Crystal record: Ca4Ir2Pt2C3N (Fmmm)

This crystal was derived from Sr2IrPtN2 (Pmmm) by replacing 75% of the N by C in an ordered pattern, then replacing Sr by Ca.

Method
The geometry is from r2SCAN (our DFT code, 500 eV cutoff) under symmetry constraints. Values from PBEsol (our DFT code) and the machine-learned potential PET-OMat-S follow a separate relaxation.

Computing times, on virtual CPUs of a shared AMD EPYC server
Method | k-points | One run
r2SCAN (our DFT code) | 6×6×6 | 94 s on 1 CPU
PBEsol (our DFT code) | 6×6×6 | 48 s on 1 CPU
LAK (VASP) | 6×6×6 | not given
PET-OMat-S | n/a | under 1 s on 1 CPU
One run is the wall time to compute the 12-atom cell from scratch, at fixed geometry with those k-points, plus any analysis of its bands, orbitals and charges, which differs between methods.

A machine-learned potential finds that this structure, once disturbed, distorts and gains at least 16 meV per atom. The formation energy's elemental references include diamond-cubic C. The density of states is a broadened average over interpolated bands, and can be 20% or more from the value at the Fermi level itself.

Structure
The crystal is orthorhombic (Fmmm). Its primitive cell in POSCAR format:
Ca4Ir2Pt2C3N
1.0
-3.7764 3.7941 0
-3.7764 -3.7941 0
3.7764 0 7.2766
C N Ca Ir Pt
3 1 4 2 2
Direct
0.75 0.75 0
0.25 0.25 0
0.5 0 0.5
0 0.5 0.5
0.1255 0.1306 0.2561
0.6306 0.6255 0.2561
0.3694 0.3745 0.7439
0.8745 0.8694 0.7439
0.2538 0.7538 0.5
0.7462 0.2462 0.5
0 0.5 0
0.5 0 0

Stability
At 0 K, r2SCAN finds no imaginary vibration at the zone centre, though PET-OMat-S finds a vibration that is very soft or unstable.

Properties
Property | Method and value
Formation energy (eV/atom) | r2SCAN gives −0.482, PBEsol gives −0.340, PET-OMat-S gives −0.366
Volume per atom (Å³) | r2SCAN gives 17.38, PBEsol gives 16.83, PET-OMat-S gives 17.60
Bulk modulus (GPa) | PBEsol gives 102, PET-OMat-S gives 96
Density of states within 0.4 eV of E_F (states/eV per atom) | r2SCAN gives 0.36, PBEsol gives 0.42
Shear modulus (GPa) | PBEsol gives 50, PET-OMat-S gives 43

It has no band gap in r2SCAN.